Computed properties of Y2BAlN4 (Pmm2)

This crystal was built from In2GaAlN4 (Pmm2; itself made from AlN by substitution) by replacing In by Y, then replacing Ga by B.

The geometry is from PBE (VASP, 520 eV cutoff) under symmetry constraints. Values from the machine-learned potential PET-OMAD-S follow a separate relaxation.

Computing times, on virtual CPUs of a shared server
Method | k-points | One run
PBE (VASP) | 10×8×6 | not given
r2SCAN (GPAW) | 10×8×6 | 11 min on 8 CPUs
PET-OMAD-S | n/a | under 1 s on 1 CPU
One run is the wall time to compute the 8-atom cell from scratch, at fixed geometry with those k-points, plus any analysis of its bands, orbitals and charges, which differs between methods.

A machine-learned potential finds that this structure, once disturbed, distorts and gains at least 419 meV per atom. The density of states is a broadened average over interpolated bands, and can be 20% or more from the value at the Fermi level itself.

The crystal is orthorhombic (Pmm2). Its primitive cell in JSON:
{"lattice_angstrom": [[3.3152, 0.0, 0.0], [0.0, 4.8776, 0.0], [0.0, 0.0, 6.2491]], "species": ["N", "N", "N", "N", "Al", "B", "Y", "Y"], "fractional": [[0.0, 0.5, 0.6058], [0.5, 0.0, 0.8594], [0.5, 0.5, 0.2341], [0.0, 0.0, 0.2832], [0.5, 0.0, 0.1618], [0.0, 0.5, 0.3672], [0.0, 0.0, 0.6215], [0.5, 0.5, 0.8669]]}

Property | Method and value
Formation energy (eV/atom) | PBE gives −0.793, PET-OMAD-S gives −0.925
Volume per atom (Å³) | PBE gives 12.63, PET-OMAD-S gives 12.28
Density of states at E_F (states/eV per atom) | PBE gives 0.03

It has no band gap in PBE, and the states at the Fermi level are mainly N p and Y d. Local-orbital LDA in the program CP2K disagrees on the formation energy, giving −1.167 eV/atom.

At 0 K, PET-OMAD-S finds it unstable, with imaginary vibration at the zone centre (down to 466i cm⁻¹).